Relaxed structures: ZrCoSi

In ZrCoSi, one Zr atom in 8 was replaced by Ti, Hf or Ta. All runs used one cell of 24 atoms, in which the atoms and the lattice relaxed.

ZrCoSi (Pnma), relaxed in HSE12s:
{"group": "Pnma", "cell": {"a": 6.426, "b": 3.844, "c": 7.031}, "sites": [["Co", "4c", 0.1345, 0.25, 0.5671], ["Si", "4c", 0.2221, 0.75, 0.4006], ["Zr", "4c", 0.0048, 0.25, 0.2007]]}

Ti substituting for Zr in ZrCoSi (Pnma), 1 in 8, relaxed in r2SCAN:
24
Lattice="-6.4177 3.8278 0.005 6.4177 3.8278 -0.005 0.0055 -3.8278 -7.0404" pbc="T T T"
Co -2.281 0.957 -6.559
Co 4.112 0.957 -6.592
Si -4.599 0.957 -6.344
Si 1.823 0.957 -6.295
Zr -0.04 -0.941 -5.668
Zr -0.04 2.855 -5.668
Zr -3.242 2.847 -4.883
Zr 3.176 2.895 -4.888
Si 5.025 0.957 -4.268
Si -1.408 0.957 -4.168
Co 0.928 0.957 -3.982
Co 0.921 4.785 -4.013
Co -0.904 -0.969 -3.027
Co -0.904 2.883 -3.027
Si -4.992 2.833 -2.77
Si 1.426 2.908 -2.775
Zr 3.248 0.957 -2.157
Ti -3.185 0.957 -2.115
Zr 0.027 0.957 -1.398
Zr 0.043 4.785 -1.357
Si -1.836 2.847 -0.756
Si 4.582 2.894 -0.761
Co -4.116 2.841 -0.504
Co 2.301 2.901 -0.509

Ti substituting for Zr in ZrCoSi (Pnma), 1 in 8, relaxed in PBEsol:
24
Lattice="-6.3747 3.8047 0.0065 6.3747 3.8047 -0.0065 0.0071 -3.8047 -7.0112" pbc="T T T"
Co 4.095 0.951 -6.565
Co -2.251 0.951 -6.531
Si -4.566 0.951 -6.307
Si 1.813 0.951 -6.255
Zr -0.045 -0.936 -5.658
Zr -0.045 2.838 -5.658
Zr 3.149 2.879 -4.856
Zr -3.226 2.828 -4.849
Si 4.992 0.951 -4.266
Si -1.395 0.951 -4.161
Co 0.934 0.951 -3.965
Co 0.927 4.756 -3.998
Co -0.908 -0.965 -3.015
Co -0.908 2.868 -3.015
Si 1.417 2.891 -2.754
Si -4.958 2.816 -2.747
Zr 3.233 0.951 -2.16
Ti -3.155 0.951 -2.121
Zr 0.033 0.951 -1.383
Zr 0.049 4.756 -1.34
Si -1.824 2.83 -0.764
Si 4.55 2.877 -0.77
Co -4.1 2.824 -0.495
Co 2.275 2.883 -0.502

Ti substituting for Zr in ZrCoSi (Pnma), 1 in 8, relaxed in r2SCAN+rVV10:
24
Lattice="-6.4021 3.8205 0.005 6.4021 3.8205 -0.005 0.0054 -3.8205 -7.0234" pbc="T T T"
Co 4.104 0.955 -6.576
Co -2.272 0.955 -6.543
Si -4.588 0.955 -6.327
Si 1.819 0.955 -6.278
Zr -0.041 -0.939 -5.656
Zr -0.041 2.85 -5.656
Zr -3.235 2.841 -4.87
Zr 3.167 2.889 -4.875
Si 5.013 0.955 -4.26
Si -1.405 0.955 -4.159
Co 0.928 0.955 -3.974
Co 0.922 4.776 -4.004
Co -0.905 -0.967 -3.018
Co -0.905 2.877 -3.018
Si -4.979 2.828 -2.762
Si 1.423 2.903 -2.767
Zr 3.241 0.955 -2.153
Ti -3.176 0.955 -2.112
Zr 0.029 0.955 -1.393
Zr 0.044 4.776 -1.353
Si -1.832 2.842 -0.756
Si 4.57 2.889 -0.761
Co -4.109 2.836 -0.503
Co 2.293 2.895 -0.508

Ti substituting for Zr in ZrCoSi (Pnma), 1 in 8, relaxed in HSE06:
24
Lattice="-6.4032 3.8145 0.0025 6.4032 3.8145 -0.0025 0.0028 -3.8145 -7.0051" pbc="T T T"
Co 4.075 0.954 -6.562
Co -2.311 0.954 -6.53
Si -4.606 0.954 -6.321
Si 1.806 0.954 -6.277
Zr -0.039 -0.939 -5.618
Zr -0.039 2.846 -5.618
Zr -3.233 2.839 -4.881
Zr 3.17 2.882 -4.883
Si 4.996 0.954 -4.232
Si -1.423 0.954 -4.137
Co 0.893 0.954 -3.959
Co 0.883 4.768 -3.988
Co -0.873 -0.962 -3.012
Co -0.873 2.869 -3.012
Si -4.967 2.821 -2.767
Si 1.437 2.901 -2.77
Ti -3.177 0.954 -2.087
Zr 3.237 0.954 -2.127
Zr 0.027 0.954 -1.407
Zr 0.04 4.768 -1.371
Si -1.82 2.838 -0.743
Si 4.583 2.884 -0.745
Co -4.079 2.832 -0.506
Co 2.325 2.89 -0.509

Ti substituting for Zr in ZrCoSi (Pnma), 1 in 8, relaxed in HSE12s:
24
Lattice="-6.3867 3.8293 0.0023 6.3867 3.8293 -0.0023 0.0025 -3.8293 -6.9869" pbc="T T T"
Co 4.053 0.957 -6.566
Co -2.317 0.957 -6.533
Si -4.61 0.957 -6.317
Si 1.786 0.957 -6.28
Zr -0.035 -0.953 -5.581
Zr -0.035 2.867 -5.581
Zr -3.224 2.858 -4.882
Zr 3.163 2.886 -4.885
Si 4.959 0.957 -4.207
Si -1.441 0.957 -4.115
Co 0.865 4.787 -3.959
Co 0.874 0.957 -3.944
Co -0.853 -0.964 -3.008
Co -0.853 2.879 -3.008
Si -4.934 2.834 -2.767
Si 1.453 2.91 -2.769
Ti -3.172 0.957 -2.066
Zr 3.226 0.957 -2.113
Zr 0.025 0.957 -1.417
Zr 0.035 4.787 -1.388
Si -1.803 2.852 -0.729
Si 4.584 2.892 -0.731
Co -4.052 2.843 -0.497
Co 2.335 2.901 -0.5

Hf substituting for Zr in ZrCoSi (Pnma), 1 in 8, relaxed in r2SCAN:
24
Lattice="-6.4434 3.8399 0.0021 6.4434 3.8399 -0.0021 0.0023 -3.8399 -7.0698" pbc="T T T"
Co -2.303 0.96 -6.582
Co 4.137 0.96 -6.598
Si -4.618 0.96 -6.348
Si 1.826 0.96 -6.341
Zr -0.033 -0.958 -5.688
Zr -0.033 2.878 -5.688
Zr -3.254 2.878 -4.914
Zr 3.189 2.882 -4.916
Si 5.048 0.96 -4.265
Si -1.401 0.96 -4.247
Co 0.917 0.96 -4.02
Co 0.925 4.8 -4.017
Co -0.917 -0.96 -3.042
Co -0.917 2.879 -3.042
Si -5.04 2.876 -2.802
Si 1.404 2.884 -2.804
Zr 3.258 0.96 -2.16
Hf -3.191 0.96 -2.146
Zr 0.033 0.96 -1.383
Zr 0.036 4.8 -1.377
Si -1.826 2.878 -0.731
Si 4.617 2.881 -0.733
Co -4.136 2.873 -0.495
Co 2.307 2.887 -0.497

Hf substituting for Zr in ZrCoSi (Pnma), 1 in 8, relaxed in PBEsol:
24
Lattice="-6.4017 3.8176 0.0019 6.4017 3.8176 -0.0019 0.0021 -3.8176 -7.038" pbc="T T T"
Co -2.276 0.954 -6.552
Co 4.121 0.954 -6.565
Si -4.587 0.954 -6.309
Si 1.814 0.954 -6.301
Zr -0.038 -0.953 -5.674
Zr -0.038 2.862 -5.674
Zr -3.239 2.862 -4.88
Zr 3.163 2.865 -4.882
Si 5.016 0.954 -4.256
Si -1.391 0.954 -4.241
Co 0.922 0.954 -4.003
Co 0.93 4.772 -4
Co -0.923 -0.954 -3.029
Co -0.923 2.863 -3.029
Si -5.01 2.861 -2.78
Si 1.392 2.866 -2.782
Zr 3.242 0.954 -2.16
Hf -3.164 0.954 -2.149
Zr 0.039 0.954 -1.365
Zr 0.042 4.772 -1.36
Si -1.815 2.862 -0.737
Si 4.587 2.864 -0.739
Co -4.12 2.857 -0.492
Co 2.281 2.87 -0.494

Hf substituting for Zr in ZrCoSi (Pnma), 1 in 8, relaxed in r2SCAN+rVV10:
24
Lattice="-6.4278 3.8326 0.0021 6.4278 3.8326 -0.0021 0.0023 -3.8326 -7.0519" pbc="T T T"
Co -2.295 0.958 -6.565
Co 4.129 0.958 -6.58
Si -4.607 0.958 -6.331
Si 1.821 0.958 -6.324
Zr -0.034 -0.956 -5.675
Zr -0.034 2.872 -5.675
Zr -3.248 2.873 -4.9
Zr 3.18 2.876 -4.902
Si 5.036 0.958 -4.256
Si -1.398 0.958 -4.238
Co 0.918 0.958 -4.011
Co 0.925 4.791 -4.008
Co -0.918 -0.958 -3.033
Co -0.918 2.874 -3.033
Si -5.028 2.87 -2.793
Si 1.4 2.879 -2.795
Zr 3.252 0.958 -2.155
Hf -3.182 0.958 -2.142
Zr 0.034 0.958 -1.378
Zr 0.038 4.791 -1.373
Si -1.822 2.873 -0.73
Si 4.606 2.876 -0.733
Co -4.128 2.867 -0.495
Co 2.299 2.882 -0.497

Hf substituting for Zr in ZrCoSi (Pnma), 1 in 8, relaxed in HSE06:
24
Lattice="-6.4337 3.8278 0.0018 6.4337 3.8278 -0.0018 0.002 -3.8278 -7.0379" pbc="T T T"
Co -2.332 0.957 -6.552
Co 4.1 0.957 -6.572
Si -4.625 0.957 -6.328
Si 1.807 0.957 -6.325
Zr -0.03 -0.957 -5.642
Zr -0.03 2.871 -5.642
Zr -3.247 2.875 -4.913
Zr 3.186 2.867 -4.915
Si -1.412 0.957 -4.223
Si 5.025 0.957 -4.233
Co 0.882 0.957 -4.003
Co 0.89 4.785 -3.994
Co -0.883 -0.955 -3.031
Co -0.883 2.869 -3.031
Si -5.021 2.87 -2.801
Si 1.413 2.872 -2.802
Hf -3.188 0.957 -2.117
Zr 3.252 0.957 -2.131
Zr 0.031 0.957 -1.395
Zr 0.034 4.785 -1.392
Si -1.809 2.873 -0.714
Si 4.625 2.869 -0.716
Co -4.098 2.866 -0.49
Co 2.335 2.876 -0.491

Hf substituting for Zr in ZrCoSi (Pnma), 1 in 8, relaxed in HSE12s:
24
Lattice="-6.4201 3.8427 0.001 6.4201 3.8427 -0.001 0.0012 -3.8427 -7.0228" pbc="T T T"
Co -2.344 0.961 -6.551
Co 4.075 0.961 -6.572
Si -4.636 0.961 -6.327
Si 1.784 0.961 -6.324
Zr -0.029 -0.962 -5.614
Zr -0.029 2.883 -5.614
Zr -3.24 2.887 -4.921
Zr 3.181 2.877 -4.922
Si -1.427 0.961 -4.202
Si 4.993 0.961 -4.211
Co 0.864 0.961 -3.98
Co 0.871 4.803 -3.969
Co -0.863 -0.959 -3.036
Co -0.863 2.88 -3.036
Si -4.993 2.881 -2.806
Si 1.427 2.883 -2.807
Hf -3.184 0.961 -2.096
Zr 3.244 0.961 -2.11
Zr 0.03 0.961 -1.409
Zr 0.031 4.803 -1.404
Si -1.787 2.884 -0.703
Si 4.633 2.88 -0.704
Co -4.072 2.877 -0.48
Co 2.348 2.887 -0.481

Ta substituting for Zr in ZrCoSi (Pnma), 1 in 8, relaxed in r2SCAN:
24
Lattice="-6.4132 3.8099 0.0068 6.4132 3.8099 -0.0068 0.0074 -3.8099 -7.0765" pbc="T T T"
Co -2.279 0.952 -6.61
Co 4.105 0.952 -6.628
Si -4.597 0.952 -6.375
Si 1.821 0.952 -6.306
Zr -0.052 -0.937 -5.705
Zr -0.052 2.842 -5.705
Zr -3.252 2.815 -4.888
Zr 3.161 2.9 -4.895
Si 5.015 0.952 -4.3
Si -1.404 0.952 -4.208
Co 0.937 0.952 -3.984
Co 0.905 4.762 -4.042
Co -0.906 -0.964 -3.045
Co -0.906 2.869 -3.045
Si -4.985 2.816 -2.779
Si 1.429 2.898 -2.785
Ta -3.155 0.952 -2.182
Zr 3.257 0.952 -2.174
Zr 0.041 0.952 -1.399
Zr 0.061 4.762 -1.353
Si -1.828 2.831 -0.761
Si 4.586 2.884 -0.768
Co -4.112 2.824 -0.489
Co 2.301 2.891 -0.495

Ta substituting for Zr in ZrCoSi (Pnma), 1 in 8, relaxed in PBEsol:
24
Lattice="-6.3711 3.7863 0.0076 6.3711 3.7863 -0.0076 0.0083 -3.7863 -7.0519" pbc="T T T"
Co -2.252 0.947 -6.584
Co 4.089 0.947 -6.607
Si -4.565 0.947 -6.34
Si 1.809 0.947 -6.269
Zr -0.059 -0.935 -5.699
Zr -0.059 2.828 -5.699
Zr -3.238 2.8 -4.859
Zr 3.133 2.88 -4.866
Si 4.982 0.947 -4.299
Si -1.391 0.947 -4.211
Co 0.94 0.947 -3.973
Co 0.912 4.733 -4.024
Co -0.91 -0.958 -3.037
Co -0.91 2.852 -3.037
Si -4.954 2.803 -2.757
Si 1.417 2.877 -2.765
Ta -3.127 0.947 -2.184
Zr 3.245 0.947 -2.181
Zr 0.048 0.947 -1.38
Zr 0.07 4.733 -1.336
Si -1.815 2.817 -0.769
Si 4.557 2.862 -0.777
Co -4.096 2.806 -0.482
Co 2.275 2.874 -0.489

Ta substituting for Zr in ZrCoSi (Pnma), 1 in 8, relaxed in r2SCAN+rVV10:
24
Lattice="-6.3986 3.8031 0.0072 6.3986 3.8031 -0.0072 0.0079 -3.8031 -7.0581" pbc="T T T"
Co -2.271 0.951 -6.59
Co 4.098 0.951 -6.609
Si -4.586 0.951 -6.357
Si 1.817 0.951 -6.29
Zr -0.051 -0.935 -5.689
Zr -0.051 2.836 -5.689
Zr -3.245 2.81 -4.874
Zr 3.154 2.895 -4.882
Si 5.004 0.951 -4.291
Si -1.401 0.951 -4.199
Co 0.936 0.951 -3.975
Co 0.905 4.754 -4.034
Co -0.906 -0.963 -3.036
Co -0.906 2.864 -3.036
Si -4.973 2.812 -2.771
Si 1.426 2.893 -2.778
Ta -3.148 0.951 -2.176
Zr 3.25 0.951 -2.169
Zr 0.04 0.951 -1.396
Zr 0.061 4.754 -1.35
Si -1.824 2.826 -0.759
Si 4.575 2.878 -0.767
Co -4.104 2.819 -0.487
Co 2.295 2.885 -0.494

Ta substituting for Zr in ZrCoSi (Pnma), 1 in 8, relaxed in HSE06:
24
Lattice="-6.4038 3.8037 0.0051 6.4038 3.8037 -0.0051 0.0056 -3.8037 -7.0318" pbc="T T T"
Co -2.311 0.951 -6.568
Co 4.067 0.951 -6.576
Si -4.609 0.951 -6.35
Si 1.806 0.951 -6.292
Zr -0.043 -0.932 -5.643
Zr -0.043 2.834 -5.643
Zr -3.24 2.804 -4.884
Zr 3.164 2.901 -4.889
Si 4.998 0.951 -4.257
Si -1.418 0.951 -4.171
Co 0.906 0.951 -3.951
Co 0.869 4.755 -4.021
Co -0.878 -0.962 -3.029
Co -0.878 2.864 -3.029
Si -4.966 2.809 -2.777
Si 1.437 2.897 -2.782
Ta -3.155 0.951 -2.153
Zr 3.239 0.951 -2.123
Zr 0.035 0.951 -1.41
Zr 0.048 4.755 -1.37
Si -1.811 2.821 -0.736
Si 4.592 2.884 -0.742
Co -4.073 2.826 -0.49
Co 2.33 2.879 -0.495

Ta substituting for Zr in ZrCoSi (Pnma), 1 in 8, relaxed in HSE12s:
24
Lattice="-6.3901 3.8151 0.0059 6.3901 3.8151 -0.0059 0.0065 -3.8151 -7.012" pbc="T T T"
Co -2.314 0.954 -6.559
Co 4.047 0.954 -6.57
Si -4.606 0.954 -6.337
Si 1.791 0.954 -6.303
Zr -0.038 -0.947 -5.606
Zr -0.038 2.855 -5.606
Zr -3.229 2.824 -4.882
Zr 3.161 2.899 -4.888
Si -1.43 0.954 -4.16
Si 4.964 0.954 -4.228
Co 0.854 4.769 -4
Co 0.883 0.954 -3.941
Co -0.86 -0.96 -3.024
Co -0.86 2.868 -3.024
Si -4.936 2.82 -2.776
Si 1.454 2.902 -2.782
Ta -3.145 0.954 -2.141
Zr 3.23 0.954 -2.107
Zr 0.036 0.954 -1.415
Zr 0.041 4.769 -1.392
Si -1.799 2.83 -0.722
Si 4.592 2.893 -0.728
Co -4.055 2.839 -0.473
Co 2.335 2.884 -0.479
